Relaxed structures: Nb3CN2

In Nb3CN2, every Nb atom was replaced by V or Ta. Each began in the structure of Nb3CN2, and the atoms and the lattice relaxed within its symmetry.

Ta3CN2 (R32), relaxed in LDA (VASP):
{"group": "R32", "cell": {"a": 5.1, "c": 8.542}, "sites": [["C", "3a", 0, 0, 0], ["N", "6c", 0, 0, 0.3329], ["Ta", "9e", 0, 0.6669, 0.5]]}

V3CN2 (R32), held on the lattice of Nb3CN2, relaxed in LDA (VASP):
{"group": "R32", "cell": {"a": 5.11, "c": 8.497}, "sites": [["C", "3a", 0, 0, 0], ["N", "6c", 0, 0, 0.3333], ["V", "9e", 0, 0.6677, 0.5]]}
